WNb2S3Se3 (P3m1)

This crystal was modelled from TaPt2S3Se3 (P3m1; itself made from PtSSe by substitution) by replacing Pt by Nb, then replacing Ta by W.

We optimised the atoms and lattice with plane-wave r2SCAN+D3(BJ) in VASP, keeping the symmetry. We then ran the hybrid HSE06+D3(BJ) (VASP) on the result.

Computing times, on virtual CPUs of a shared Intel Xeon server
Method | k-points | One run
r2SCAN+D3(BJ) (VASP) | 11×11×2 | not given
r2SCAN+D3(BJ) (GPAW) | 11×11×2 | 2.5 min on 8 CPUs
r2SCAN+SOC (VASP) | 11×11×2 | not given
r2SCAN-L (VASP) | 11×11×2 | not given
r2SCAN+rVV10 (VASP) | 11×11×2 | not given
HSE06+D3(BJ) (VASP) | 10×10×2 | not given
One run is the wall time to compute the 9-atom cell from scratch, at fixed geometry with those k-points, plus any analysis of its bands, orbitals and charges, which differs between methods. HSE06+D3(BJ) (VASP) takes its exact exchange from every second k-point along each axis.

A machine-learned potential finds that this structure, once disturbed, distorts and gains at least 40 meV per atom. The formation energy's elemental references include the S8 molecule. HSE06+D3(BJ) tends to make a metal's bands too wide and its moments too large, so a GGA is often nearer to measurement. The density of states is a broadened average over interpolated bands, and can be 20% or more from the value at the Fermi level itself.

Property | Method and value
Formation energy (eV/atom) | r2SCAN+D3(BJ) gives −0.888
Volume per atom (Å³) | r2SCAN+D3(BJ) gives 20.05
Density of states at E_F (states/eV per atom) | r2SCAN+D3(BJ) gives 0.53, HSE06+D3(BJ) gives 0.40

It has no band gap in r2SCAN+D3(BJ). It has none in HSE06+D3(BJ) either.

data_WNb2S3Se3
_symmetry_space_group_name_H-M 'P3m1'
_symmetry_Int_Tables_number 156
_cell_length_a 3.381
_cell_length_b 3.381
_cell_length_c 18.222
_cell_angle_alpha 90
_cell_angle_beta 90
_cell_angle_gamma 120
loop_
_atom_site_label
_atom_site_fract_x
_atom_site_fract_y
_atom_site_fract_z
S1 0.6667 0.3333 0.0852
S2 0.6667 0.3333 0.4209
S3 0.6667 0.3333 0.7492
Se1 0 0 0.2449
Se2 0 0 0.5795
Se3 0 0 0.9093
W1 0.3333 0.6667 0.6701
Nb1 0.3333 0.6667 0.0027
Nb2 0.3333 0.6667 0.3381